Trigonal CaZnSn2O6 from first principles

CaZnSn2O6 was built from MgZnSn2O6 (R3; itself made from ZnSnO3 by substitution) by replacing Mg by Ca.

PBE: plane-wave DFT (VASP), gave the structure
SevenNet-l3i5: machine-learned potential, relaxed for itself

Computing times, on virtual CPUs of a shared server
Method | k-points | One run
PBE (VASP) | 7×7×7 | 6.6 min on 1 CPU
SevenNet-l3i5 | n/a | under 1 s on 1 CPU
One run is the wall time to compute the 10-atom cell from scratch, at fixed geometry with those k-points, plus any analysis of its bands, orbitals and charges, which differs between methods.

In PBE, the valence edge lies off the points of symmetry and was only roughly located, which at times puts the hole mass 10% or more off.

The crystal is trigonal (R3). Its primitive cell in fractional coordinates:
a, b, c = 5.894, 5.894, 5.894 Å; α, β, γ = 55.4°, 55.4°, 55.4°
O 0.9753 0.2043 0.5547
O 0.2043 0.5547 0.9753
O 0.5547 0.9753 0.2043
O 0.0623 0.7586 0.4427
O 0.4427 0.0623 0.7586
O 0.7586 0.4427 0.0623
Ca 0.6354 0.6354 0.6354
Zn 0.3674 0.3674 0.3674
Sn 0.8468 0.8468 0.8468
Sn 0.1523 0.1523 0.1523

Ca has 6 O at 2.28 to 2.46 Å; Zn has 6 O at 2.07 to 2.43 Å; Sn has 6 O at 2.05 to 2.19 Å.

At 0 K, SevenNet-l3i5 finds no imaginary vibration in a supercell of 80 atoms.

Property | Method and value
Band gap (eV) | PBE gives 1.88
Formation energy (eV/atom) | PBE gives −1.878, SevenNet-l3i5 gives −1.878
Volume per atom (Å³) | PBE gives 12.93, SevenNet-l3i5 gives 12.93
Bulk modulus (GPa) | SevenNet-l3i5 gives 110
Harmonic-mean electron mass (m_e) | PBE gives 0.249
Harmonic-mean hole mass (m_e) | PBE gives 2.29

In PBE the gap is indirect; the valence edge is mainly O p.